Relaxed structures: TaRu5Al4

In TaRu5Al4, every Ta atom was replaced by Nb or W. Each began in the structure of TaRu5Al4, and the atoms and the lattice relaxed within its symmetry.

TaRu5Al4 (P4/mmm), relaxed in BEEF-vdW (VASP):
{"group": "P4/mmm", "cell": {"a": 3.067, "c": 15.076}, "sites": [["Al", "2g", 0, 0, 0.208], ["Al", "2g", 0, 0, 0.402], ["Ru", "1d", 0.5, 0.5, 0.5], ["Ru", "2h", 0.5, 0.5, 0.1038], ["Ru", "2h", 0.5, 0.5, 0.302], ["Ta", "1a", 0, 0, 0]]}

TaRu5Al4 (P4/mmm), relaxed in WC (Quantum ESPRESSO):
{"group": "P4/mmm", "cell": {"a": 3.042, "c": 14.952}, "sites": [["Al", "2g", 0, 0, 0.208], ["Al", "2g", 0, 0, 0.402], ["Ru", "1d", 0.5, 0.5, 0.5], ["Ru", "2h", 0.5, 0.5, 0.1036], ["Ru", "2h", 0.5, 0.5, 0.3021], ["Ta", "1a", 0, 0, 0]]}

TaRu5Al4 (P4/mmm), relaxed in TPSS (VASP):
{"group": "P4/mmm", "cell": {"a": 3.049, "c": 14.992}, "sites": [["Al", "2g", 0, 0, 0.2079], ["Al", "2g", 0, 0, 0.4021], ["Ru", "1d", 0.5, 0.5, 0.5], ["Ru", "2h", 0.5, 0.5, 0.1038], ["Ru", "2h", 0.5, 0.5, 0.3021], ["Ta", "1a", 0, 0, 0]]}

TaRu5Al4 (P4/mmm), relaxed in BLYP (SIESTA):
{"group": "P4/mmm", "cell": {"a": 3.112, "c": 15.296}, "sites": [["Al", "2g", 0, 0, 0.2083], ["Al", "2g", 0, 0, 0.4021], ["Ru", "1d", 0.5, 0.5, 0.5], ["Ru", "2h", 0.5, 0.5, 0.1026], ["Ru", "2h", 0.5, 0.5, 0.3013], ["Ta", "1a", 0, 0, 0]]}

NbRu5Al4 (P4/mmm), relaxed in BEEF-vdW (VASP):
{"group": "P4/mmm", "cell": {"a": 3.067, "c": 15.077}, "sites": [["Al", "2g", 0, 0, 0.208], ["Al", "2g", 0, 0, 0.4021], ["Nb", "1a", 0, 0, 0], ["Ru", "1d", 0.5, 0.5, 0.5], ["Ru", "2h", 0.5, 0.5, 0.1038], ["Ru", "2h", 0.5, 0.5, 0.302]]}

NbRu5Al4 (P4/mmm), relaxed in TPSS (VASP):
{"group": "P4/mmm", "cell": {"a": 3.051, "c": 15.007}, "sites": [["Al", "2g", 0, 0, 0.2083], ["Al", "2g", 0, 0, 0.4022], ["Nb", "1a", 0, 0, 0], ["Ru", "1d", 0.5, 0.5, 0.5], ["Ru", "2h", 0.5, 0.5, 0.1047], ["Ru", "2h", 0.5, 0.5, 0.3024]]}

NbRu5Al4 (P4/mmm), relaxed in BLYP (SIESTA):
{"group": "P4/mmm", "cell": {"a": 3.114, "c": 15.297}, "sites": [["Al", "2g", 0, 0, 0.2085], ["Al", "2g", 0, 0, 0.4022], ["Nb", "1a", 0, 0, 0], ["Ru", "1d", 0.5, 0.5, 0.5], ["Ru", "2h", 0.5, 0.5, 0.1028], ["Ru", "2h", 0.5, 0.5, 0.3014]]}
